Relaxed structures: KLaSn2O6

Biaxial strain was applied to KLaSn2O6 in the (001) plane. Positive strain is tensile. The atoms and the rest of the lattice relaxed, so that the only stress is the imposed one.

KLaSn2O6 (I-42m), -2% biaxial strain in the (001) plane, relaxed in r2SCAN (VASP):
{"group": "I-42m", "cell": {"a": 5.558, "c": 8.39}, "sites": [["K", "2b", 0, 0, 0.5], ["La", "2a", 0, 0, 0], ["O", "4c", 0, 0.5, 0], ["O", "8i", 0.1904, 0.1904, 0.7692], ["Sn", "4d", 0, 0.5, 0.25]]}

KLaSn2O6 (I-42m), -2% biaxial strain in the (001) plane, relaxed in PBEsol (VASP):
{"group": "I-42m", "cell": {"a": 5.544, "c": 8.404}, "sites": [["K", "2b", 0, 0, 0.5], ["La", "2a", 0, 0, 0], ["O", "4c", 0, 0.5, 0], ["O", "8i", 0.1869, 0.1869, 0.7706], ["Sn", "4d", 0, 0.5, 0.25]]}

KLaSn2O6 (I-42m), -1% biaxial strain in the (001) plane, relaxed in r2SCAN (VASP):
{"group": "I-42m", "cell": {"a": 5.615, "c": 8.322}, "sites": [["K", "2b", 0, 0, 0.5], ["La", "2a", 0, 0, 0], ["O", "4c", 0, 0.5, 0], ["O", "8i", 0.1927, 0.1927, 0.7693], ["Sn", "4d", 0, 0.5, 0.25]]}

KLaSn2O6 (I-42m), -1% biaxial strain in the (001) plane, relaxed in PBEsol (VASP):
{"group": "I-42m", "cell": {"a": 5.601, "c": 8.337}, "sites": [["K", "2b", 0, 0, 0.5], ["La", "2a", 0, 0, 0], ["O", "4c", 0, 0.5, 0], ["O", "8i", 0.1892, 0.1892, 0.7709], ["Sn", "4d", 0, 0.5, 0.25]]}

KLaSn2O6 (I-42m), +1% biaxial strain in the (001) plane, relaxed in r2SCAN (VASP):
{"group": "I-42m", "cell": {"a": 5.728, "c": 8.203}, "sites": [["K", "2b", 0, 0, 0.5], ["La", "2a", 0, 0, 0], ["O", "4c", 0, 0.5, 0], ["O", "8i", 0.1967, 0.1967, 0.7699], ["Sn", "4d", 0, 0.5, 0.25]]}

KLaSn2O6 (I-42m), +1% biaxial strain in the (001) plane, relaxed in PBEsol (VASP):
{"group": "I-42m", "cell": {"a": 5.714, "c": 8.217}, "sites": [["K", "2b", 0, 0, 0.5], ["La", "2a", 0, 0, 0], ["O", "4c", 0, 0.5, 0], ["O", "8i", 0.193, 0.193, 0.7716], ["Sn", "4d", 0, 0.5, 0.25]]}

KLaSn2O6 (I-42m), +2% biaxial strain in the (001) plane, relaxed in r2SCAN (VASP):
{"group": "I-42m", "cell": {"a": 5.785, "c": 8.15}, "sites": [["K", "2b", 0, 0, 0.5], ["La", "2a", 0, 0, 0], ["O", "4c", 0, 0.5, 0], ["O", "8i", 0.1982, 0.1982, 0.7702], ["Sn", "4d", 0, 0.5, 0.25]]}

KLaSn2O6 (I-42m), +2% biaxial strain in the (001) plane, relaxed in PBEsol (VASP):
{"group": "I-42m", "cell": {"a": 5.771, "c": 8.164}, "sites": [["K", "2b", 0, 0, 0.5], ["La", "2a", 0, 0, 0], ["O", "4c", 0, 0.5, 0], ["O", "8i", 0.1945, 0.1945, 0.772], ["Sn", "4d", 0, 0.5, 0.25]]}

KLaSn2O6 (I-42m), +2% biaxial strain in the (001) plane, other dimensions held, relaxed in r2SCAN (VASP):
{"group": "I-42m", "cell": {"a": 5.785, "c": 8.26}, "sites": [["K", "2b", 0, 0, 0.5], ["La", "2a", 0, 0, 0], ["O", "4c", 0, 0.5, 0], ["O", "8i", 0.1972, 0.1972, 0.7709], ["Sn", "4d", 0, 0.5, 0.25]]}

KLaSn2O6 (I-42m), +2% biaxial strain in the (001) plane, other dimensions held, relaxed in PBEsol (VASP):
{"group": "I-42m", "cell": {"a": 5.771, "c": 8.274}, "sites": [["K", "2b", 0, 0, 0.5], ["La", "2a", 0, 0, 0], ["O", "4c", 0, 0.5, 0], ["O", "8i", 0.1935, 0.1935, 0.7729], ["Sn", "4d", 0, 0.5, 0.25]]}
